Relaxed structures: HgZnSe2

Films of HgZnSe2 with (11-20) faces were cut to different thicknesses. Each has the bulk's composition, and bare surfaces. Indices refer to the conventional cell of the ordered crystal (P3m1). The in-plane lattice was held at the bulk's, and all atoms relaxed.

The (11-20) surface of HgZnSe2 (P3m1), 4.1 Å film, relaxed in PBEsol (VASP):
8
Lattice="6.8762 0 0 0 7.1791 0 0 0 15.0725" pbc="T T F"
Se 4.558 1.11 6.177
Se 0.876 6.075 6.446
Zn 6.715 0.923 7.177
Hg 3.323 6.25 7.277
Hg 3.323 2.66 7.796
Zn 6.715 4.513 7.895
Se 0.876 2.485 8.626
Se 4.558 4.7 8.896

The (11-20) surface of HgZnSe2 (P3m1), 6.2 Å film, relaxed in PBEsol (VASP):
12
Lattice="6.8762 0 0 0 7.1791 0 0 0 17.1449" pbc="T T F"
Se 4.526 1.368 6.237
Se 0.763 5.846 6.46
Hg 3.226 6.42 6.846
Zn 6.698 0.785 7.018
Se 0.876 2.35 8.572
Hg 3.644 2.277 8.572
Zn 0.101 4.799 8.572
Se 4.492 4.811 8.572
Zn 6.698 0.785 10.126
Hg 3.226 6.42 10.298
Se 0.763 5.846 10.685
Se 4.526 1.368 10.907

The (11-20) surface of HgZnSe2 (P3m1), 8.3 Å film, relaxed in PBEsol (VASP):
16
Lattice="6.8762 0 0 0 7.1791 0 0 0 19.2174" pbc="T T F"
Se 4.522 1.293 6.128
Se 0.767 5.907 6.52
Hg 3.239 6.407 6.984
Zn 6.642 0.814 7.094
Hg 3.508 2.334 8.31
Se 0.83 2.384 8.598
Zn 0.078 4.791 8.556
Se 4.48 4.787 8.646
Se 4.48 1.197 10.571
Se 0.83 5.973 10.619
Zn 0.078 1.201 10.661
Hg 3.508 5.924 10.907
Zn 6.642 4.404 12.123
Hg 3.239 2.818 12.234
Se 0.767 2.317 12.698
Se 4.522 4.882 13.09
